Relaxed structures: Fe2Co7Ni

Biaxial strain was applied to Fe2Co7Ni in the (0001) plane. Positive strain is tensile. The atoms and the rest of the lattice relaxed, so that the only stress is the imposed one.

Fe2Co7Ni (P3m1), +1.5% biaxial strain in the (0001) plane, spin-polarized, relaxed in PBE (VASP):
{"group": "P3m1", "cell": {"a": 2.529, "c": 20.305}, "sites": [["Co", "1a", 0, 0, 0.1475], ["Co", "1a", 0, 0, 0.5483], ["Co", "1a", 0, 0, 0.7549], ["Co", "1c", "2/3", "1/3", 0.0503], ["Co", "1c", "2/3", "1/3", 0.2459], ["Co", "1c", "2/3", "1/3", 0.451], ["Co", "1c", "2/3", "1/3", 0.8516], ["Fe", "1a", 0, 0, 0.3479], ["Fe", "1c", "2/3", "1/3", 0.6516], ["Ni", "1a", 0, 0, 0.9509]]}

Fe2Co7Ni (P3m1), +3% biaxial strain in the (0001) plane, spin-polarized, relaxed in PBE (VASP):
{"group": "P3m1", "cell": {"a": 2.566, "c": 20.11}, "sites": [["Co", "1a", 0, 0, 0.1476], ["Co", "1a", 0, 0, 0.5482], ["Co", "1a", 0, 0, 0.7548], ["Co", "1c", "2/3", "1/3", 0.0505], ["Co", "1c", "2/3", "1/3", 0.2461], ["Co", "1c", "2/3", "1/3", 0.4509], ["Co", "1c", "2/3", "1/3", 0.8516], ["Fe", "1a", 0, 0, 0.3479], ["Fe", "1c", "2/3", "1/3", 0.6514], ["Ni", "1a", 0, 0, 0.9509]]}

Fe2Co7Ni (P3m1), +4.5% biaxial strain in the (0001) plane, spin-polarized, relaxed in PBE (VASP):
{"group": "P3m1", "cell": {"a": 2.604, "c": 19.878}, "sites": [["Co", "1a", 0, 0, 0.1479], ["Co", "1a", 0, 0, 0.5481], ["Co", "1a", 0, 0, 0.7544], ["Co", "1c", "2/3", "1/3", 0.0507], ["Co", "1c", "2/3", "1/3", 0.2468], ["Co", "1c", "2/3", "1/3", 0.4507], ["Co", "1c", "2/3", "1/3", 0.8514], ["Fe", "1a", 0, 0, 0.3481], ["Fe", "1c", "2/3", "1/3", 0.651], ["Ni", "1a", 0, 0, 0.9509]]}

Fe2Co7Ni (P3m1), +4.5% biaxial strain in the (0001) plane, other dimensions held, spin-polarized, relaxed in PBE (VASP):
{"group": "P3m1", "cell": {"a": 2.604, "c": 20.493}, "sites": [["Co", "1a", 0, 0, 0.1472], ["Co", "1a", 0, 0, 0.5478], ["Co", "1a", 0, 0, 0.7558], ["Co", "1c", "2/3", "1/3", 0.0504], ["Co", "1c", "2/3", "1/3", 0.2451], ["Co", "1c", "2/3", "1/3", 0.4514], ["Co", "1c", "2/3", "1/3", 0.8518], ["Fe", "1a", 0, 0, 0.3476], ["Fe", "1c", "2/3", "1/3", 0.6518], ["Ni", "1a", 0, 0, 0.9511]]}
